Sr2Sc2Si2PN5 (P1)

This crystal was built from SrAlSiN3 (P21) by replacing 16.7% of the N by P in an ordered pattern, then replacing Al by Sc.

How was it computed?
Our DFT code relaxed the cell in r2SCAN, with our DFT code's soft PAW datasets, plane waves to 500 eV, Gaussian smearing of 0.02 eV. That geometry also served for the hybrid HSE06 (our DFT code). A copy was also relaxed with PBEsol (our DFT code).

Computing times, on virtual CPUs of a shared AMD EPYC server
Method | k-points | One run
r2SCAN (our DFT code) | 5×5×5 | 1.7 min on 1 CPU
PBEsol (our DFT code) | 5×5×5 | 86 s on 1 CPU
r2SCAN+SOC (our DFT code) | 5×5×5 | 91 s on 2 CPUs
HLE17 (VASP) | 5×5×5 | not given
HSE06 (our DFT code) | 3×3×3 | 54 s on 1 CPU
DSH (our DFT code) | 3×3×3 | 68 s on 1 CPU
One run is the wall time to compute the 12-atom cell from scratch, at fixed geometry with those k-points, plus any analysis of its bands, orbitals and charges, which differs between methods. One run of DSH (our DFT code) leaves out the run for its permittivity.

The formation energy's elemental references include orthorhombic P.

Where are the atoms?
The crystal is triclinic, P1 (No. 1), with a = 5.738 Å, b = 5.941 Å, c = 5.955 Å, α = 114.9°, β = 90.1°, γ = 93.5°. Its sites are P (0.310, 0.516, 0.168); N (0.805, 0.488, 0.843), (0.981, 0.982, 0.211), (0.553, 0.019, 0.789), (0.848, 0.605, 0.375), (0.359, 0.352, 0.617); Sc (0.570, 0.648, 0.589), (0.048, 0.351, 0.444); Si (0.954, 0.668, 0.136), (0.535, 0.321, 0.834); Sr (0.503, 0.008, 0.216), (0.025, 0.040, 0.778).

What does the calculation predict?
Property | r2SCAN | HSE06 | PBEsol
Band gap (eV) | 2.65 | 3.33 | 2.22
Formation energy (eV/atom) | −1.385 | n/a | −1.286
Volume per atom (Å³) | 15.31 | n/a | 15.02
Mean static permittivity | 17.8 | n/a | 18.7
Bulk modulus (GPa) | n/a | n/a | 102

In r2SCAN the gap is indirect; the valence edge is mainly N p and P p.

What is known of its stability?
At 0 K, r2SCAN finds no imaginary vibration at the zone centre.